Monoclinic TiSnSSe3 from first principles

The starting structure is that of SnSe2 (P-3m1), with 1/4 of the Se replaced by S and 1/2 of the Sn replaced by Ti in one ordered arrangement.

Method
The geometry is from PBE+D3(BJ) (420 eV cutoff) under symmetry constraints.

Computing times, on virtual CPUs of a shared Intel Xeon (Granite Rapids) server
Method | k-points | One run
PBE+D3(BJ) | 6×10×6 | 3.5 min on 1 CPU
r2SCAN+SOC | 6×10×6 | 5.6 min on 4 CPUs
One run is the wall time to compute the 6-atom cell from scratch, at fixed geometry with those k-points, plus any analysis of its bands, orbitals and charges, which differs between methods.

The density of states is a broadened average over interpolated bands, and can be 20% or more from the value at the Fermi level itself. The formation energy's elemental references include the S8 molecule.

Properties
Formation energy (eV/atom): PBE+D3(BJ) gives −0.739
Volume per atom (Å³): PBE+D3(BJ) gives 22.90
Bulk modulus (GPa): PBE+D3(BJ) gives 33
Density of states at E_F (states/eV per atom): PBE+D3(BJ) gives 0.27
Shear modulus (GPa): PBE+D3(BJ) gives 17
Highest phonon at Γ (cm⁻¹): PBE+D3(BJ) gives 327

It has no band gap in PBE+D3(BJ).

Stability
At 0 K, PBE+D3(BJ) finds no imaginary vibration at the zone centre.

Structure
The crystal is monoclinic (Pm). Its primitive cell in JSON:
{"lattice_angstrom": [[5.8671, 0.0, 0.0026], [0.0, 3.5817, 0.0], [0.001, 0.0, 6.5372]], "species": ["S", "Ti", "Se", "Se", "Se", "Sn"], "fractional": [[0.241, 0.5, 0.8439], [0.0298, 0.0, 0.9941], [0.7316, 0.0, 0.7007], [0.2696, 0.0, 0.3228], [0.7449, 0.5, 0.1452], [0.9831, 0.5, 0.4933]]}